Relaxed structures: Al3NP2

One point defect at a time was put into Al3NP2: P-on-Al antisite (site 1 of 6); Al vacancy (site 6 of 6); P vacancy (site 1 of 4). The perfect cell has 48 atoms. Its lattice was held, and the atoms relaxed.

A neutral P-on-Al antisite (site 1 of 6) in Al3NP2 (P3m1), 48-atom cell, spin-polarized, relaxed in r2SCAN (VASP):
{"group": "P3m1", "cell": {"a": 7.272, "c": 17.647}, "sites": [["Al", "1a", 0, 0, 0.3337], ["Al", "1a", 0, 0, 0.6488], ["Al", "1c", "2/3", "1/3", 0.2076], ["Al", "1c", "2/3", "1/3", 0.4607], ["Al", "1c", "2/3", "1/3", 0.8346], ["Al", "3d", 0.166, 0.332, 0.4594], ["Al", "3d", 0.1664, 0.3328, 0.8297], ["Al", "3d", 0.1666, 0.3331, 0.2136], ["Al", "3d", 0.5005, 0.001, 0.6454], ["Al", "3d", 0.501, 0.0021, 0.0185], ["Al", "3d", 0.5027, 0.0054, 0.3336], ["N", "1a", 0, 0, 0.2301], ["N", "1c", "2/3", "1/3", 0.3542], ["N", "3d", 0.1659, 0.3318, 0.3524], ["N", "3d", 0.5012, 0.0024, 0.2297], ["P", "1a", 0, 0, 0.03], ["P", "1a", 0, 0, 0.5123], ["P", "1a", 0, 0, 0.8723], ["P", "1c", "2/3", "1/3", 0.0713], ["P", "1c", "2/3", "1/3", 0.6982], ["P", "3d", 0.0007, 0.5004, 0.5107], ["P", "3d", 0.0032, 0.5016, 0.8841], ["P", "3d", 0.1633, 0.3266, 0.0765], ["P", "3d", 0.1685, 0.337, 0.6952]]}

A neutral P-on-Al antisite (site 1 of 6) in Al3NP2 (P3m1), 48-atom cell, spin-polarized, relaxed in PBEsol (VASP):
{"group": "P3m1", "cell": {"a": 7.265, "c": 17.664}, "sites": [["Al", "1a", 0, 0, 0.3336], ["Al", "1a", 0, 0, 0.6469], ["Al", "1c", "2/3", "1/3", 0.2086], ["Al", "1c", "2/3", "1/3", 0.4595], ["Al", "1c", "2/3", "1/3", 0.834], ["Al", "3d", 0.1642, 0.3283, 0.8309], ["Al", "3d", 0.1667, 0.3333, 0.4585], ["Al", "3d", 0.1668, 0.3335, 0.2137], ["Al", "3d", 0.5001, 0.0002, 0.6458], ["Al", "3d", 0.5015, 0.0029, 0.0179], ["Al", "3d", 0.5019, 0.0039, 0.3332], ["N", "1a", 0, 0, 0.2293], ["N", "1c", "2/3", "1/3", 0.3524], ["N", "3d", 0.1665, 0.333, 0.3512], ["N", "3d", 0.5006, 0.0012, 0.2287], ["P", "1a", 0, 0, 0.0306], ["P", "1a", 0, 0, 0.5112], ["P", "1a", 0, 0, 0.8823], ["P", "1c", "2/3", "1/3", 0.0721], ["P", "1c", "2/3", "1/3", 0.6984], ["P", "3d", 0.0005, 0.5002, 0.511], ["P", "3d", 0.0034, 0.5017, 0.8839], ["P", "3d", 0.164, 0.3281, 0.0758], ["P", "3d", 0.1673, 0.3347, 0.6965]]}

A neutral Al vacancy (site 6 of 6) in Al3NP2 (P3m1), 48-atom cell, spin-polarized, relaxed in r2SCAN (VASP):
{"group": "P3m1", "cell": {"a": 7.272, "c": 17.647}, "sites": [["Al", "1a", 0, 0, 0.0153], ["Al", "1a", 0, 0, 0.3306], ["Al", "1a", 0, 0, 0.651], ["Al", "1c", "2/3", "1/3", 0.4607], ["Al", "1c", "2/3", "1/3", 0.8311], ["Al", "3d", 0.0013, 0.5006, 0.3307], ["Al", "3d", 0.1644, 0.3288, 0.4632], ["Al", "3d", 0.168, 0.336, 0.8329], ["Al", "3d", 0.1703, 0.3406, 0.2024], ["Al", "3d", 0.5, 0, 0.6472], ["Al", "3d", 0.508, 0.0159, 0.0189], ["N", "1a", 0, 0, 0.2257], ["N", "1c", "2/3", "1/3", 0.3535], ["N", "3d", 0.0714, 0.5357, 0.2291], ["N", "3d", 0.1619, 0.3238, 0.3577], ["P", "1a", 0, 0, 0.519], ["P", "1a", 0, 0, 0.8823], ["P", "1c", "2/3", "1/3", 0.0843], ["P", "1c", "2/3", "1/3", 0.6982], ["P", "3d", 0.1669, 0.3339, 0.0672], ["P", "3d", 0.1679, 0.3357, 0.6997], ["P", "3d", 0.5002, 0.0003, 0.514], ["P", "3d", 0.5012, 0.0024, 0.8849]]}

A neutral Al vacancy (site 6 of 6) in Al3NP2 (P3m1), 48-atom cell, spin-polarized, relaxed in PBEsol (VASP):
{"group": "P3m1", "cell": {"a": 7.265, "c": 17.664}, "sites": [["Al", "1a", 0, 0, 0.0153], ["Al", "1a", 0, 0, 0.3298], ["Al", "1a", 0, 0, 0.6512], ["Al", "1c", "2/3", "1/3", 0.4601], ["Al", "1c", "2/3", "1/3", 0.8304], ["Al", "3d", 0.0008, 0.5004, 0.6464], ["Al", "3d", 0.1641, 0.3281, 0.4616], ["Al", "3d", 0.1686, 0.3372, 0.8337], ["Al", "3d", 0.1704, 0.3408, 0.2037], ["Al", "3d", 0.5009, 0.0018, 0.3292], ["Al", "3d", 0.5092, 0.0184, 0.0204], ["N", "1a", 0, 0, 0.2248], ["N", "1c", "2/3", "1/3", 0.353], ["N", "3d", 0.0671, 0.5335, 0.2279], ["N", "3d", 0.1613, 0.3227, 0.3559], ["P", "1a", 0, 0, 0.5191], ["P", "1a", 0, 0, 0.8824], ["P", "1c", "2/3", "1/3", 0.0894], ["P", "1c", "2/3", "1/3", 0.6977], ["P", "3d", 0.0006, 0.5003, 0.5135], ["P", "3d", 0.1669, 0.3339, 0.0681], ["P", "3d", 0.1682, 0.3364, 0.7005], ["P", "3d", 0.502, 0.0041, 0.8863]]}

A neutral P vacancy (site 1 of 4) in Al3NP2 (P3m1), 48-atom cell, spin-polarized, relaxed in r2SCAN (VASP) (doubtful: a reported test of magnetic order or of stability may not show what is said of it):
{"group": "P3m1", "cell": {"a": 7.272, "c": 17.647}, "sites": [["Al", "1a", 0, 0, 0.1027], ["Al", "1a", 0, 0, 0.3214], ["Al", "1a", 0, 0, 0.6464], ["Al", "1c", "2/3", "1/3", 0.2089], ["Al", "1c", "2/3", "1/3", 0.4579], ["Al", "1c", "2/3", "1/3", 0.834], ["Al", "3d", 0.0016, 0.5008, 0.6473], ["Al", "3d", 0.1455, 0.291, 0.8349], ["Al", "3d", 0.1641, 0.3282, 0.4571], ["Al", "3d", 0.1839, 0.3678, 0.2049], ["Al", "3d", 0.5004, 0.0008, 0.3326], ["Al", "3d", 0.5044, 0.0089, 0.0166], ["N", "1a", 0, 0, 0.2151], ["N", "1c", "2/3", "1/3", 0.3491], ["N", "3d", 0.0081, 0.5041, 0.2285], ["N", "3d", 0.1625, 0.325, 0.3497], ["P", "1a", 0, 0, 0.5123], ["P", "1c", "2/3", "1/3", 0.0738], ["P", "1c", "2/3", "1/3", 0.6972], ["P", "3d", 0.0017, 0.5008, 0.5091], ["P", "3d", 0.005, 0.5025, 0.8819], ["P", "3d", 0.166, 0.3321, 0.6988], ["P", "3d", 0.1733, 0.3465, 0.0707]]}

A neutral P vacancy (site 1 of 4) in Al3NP2 (P3m1), 48-atom cell, spin-polarized, relaxed in PBEsol (VASP) (doubtful: a reported test of magnetic order or of stability may not show what is said of it):
{"group": "P3m1", "cell": {"a": 7.265, "c": 17.664}, "sites": [["Al", "1a", 0, 0, 0.102], ["Al", "1a", 0, 0, 0.3215], ["Al", "1a", 0, 0, 0.6461], ["Al", "1c", "2/3", "1/3", 0.21], ["Al", "1c", "2/3", "1/3", 0.4578], ["Al", "1c", "2/3", "1/3", 0.8337], ["Al", "3d", 0.0016, 0.5008, 0.6468], ["Al", "3d", 0.1445, 0.2891, 0.8349], ["Al", "3d", 0.164, 0.328, 0.4563], ["Al", "3d", 0.1831, 0.3661, 0.2057], ["Al", "3d", 0.5005, 0.001, 0.3329], ["Al", "3d", 0.5051, 0.0101, 0.0164], ["N", "1a", 0, 0, 0.2149], ["N", "1c", "2/3", "1/3", 0.349], ["N", "3d", 0.0058, 0.5029, 0.2284], ["N", "3d", 0.1626, 0.3252, 0.3487], ["P", "1a", 0, 0, 0.5124], ["P", "1c", "2/3", "1/3", 0.0748], ["P", "1c", "2/3", "1/3", 0.6974], ["P", "3d", 0.0023, 0.5012, 0.5093], ["P", "3d", 0.0061, 0.503, 0.8818], ["P", "3d", 0.1661, 0.3322, 0.6995], ["P", "3d", 0.1743, 0.3485, 0.071]]}
